Computed properties of Y2MnAlO6 (R-3)

Y2MnAlO6 was derived from La2MnFeO6 (R-3; itself made from LaFeO3 by substitution) by replacing Fe by Al, then replacing La by Y.

PBE: plane-wave DFT (VASP), gave the structure
PET-OMat-S: machine-learned potential, relaxed for itself

Computing times, on virtual CPUs of a shared server
Method | k-points | One run
PBE (VASP) | 7×7×7 | 2.1 min on 8 CPUs
PET-OMat-S | n/a | under 1 s on 1 CPU
One run is the wall time to compute the 10-atom cell from scratch, at fixed geometry with those k-points, plus any analysis of its bands, orbitals and charges, which differs between methods.

A machine-learned potential finds that this structure, once disturbed, distorts and gains at least 32 meV per atom. The density of states is a broadened average over interpolated bands, and can be 20% or more from the value at the Fermi level itself. PBE often misses the gap of magnetic compounds like this one. The formation energy's elemental references include antiferromagnetic fcc Mn. The spins were started parallel, and another order may lie lower.

Property | PBE | PET-OMat-S
Formation energy (eV/atom) | −2.912 | n/a
Spin moment per atom (μB) | 0.40 | n/a
Volume per atom (Å³) | 10.94 | 10.99
Density of states at E_F (states/eV per atom) | 0.39 | n/a

It has no band gap in PBE, and the states at the Fermi level are mainly Mn d and O p.

At 0 K, PET-OMat-S finds it unstable, with imaginary vibration at the zone centre (down to 513i cm⁻¹).

data_Y2MnAlO6
_symmetry_space_group_name_H-M 'R-3'
_symmetry_Int_Tables_number 148
_cell_length_a 5.423
_cell_length_b 5.423
_cell_length_c 12.893
_cell_angle_alpha 90
_cell_angle_beta 90
_cell_angle_gamma 120
loop_
_atom_site_label
_atom_site_fract_x
_atom_site_fract_y
_atom_site_fract_z
O1 0.2489 0.3202 0.0833
Mn1 0 0 0.5
Al1 0 0 0
Y1 0 0 0.2441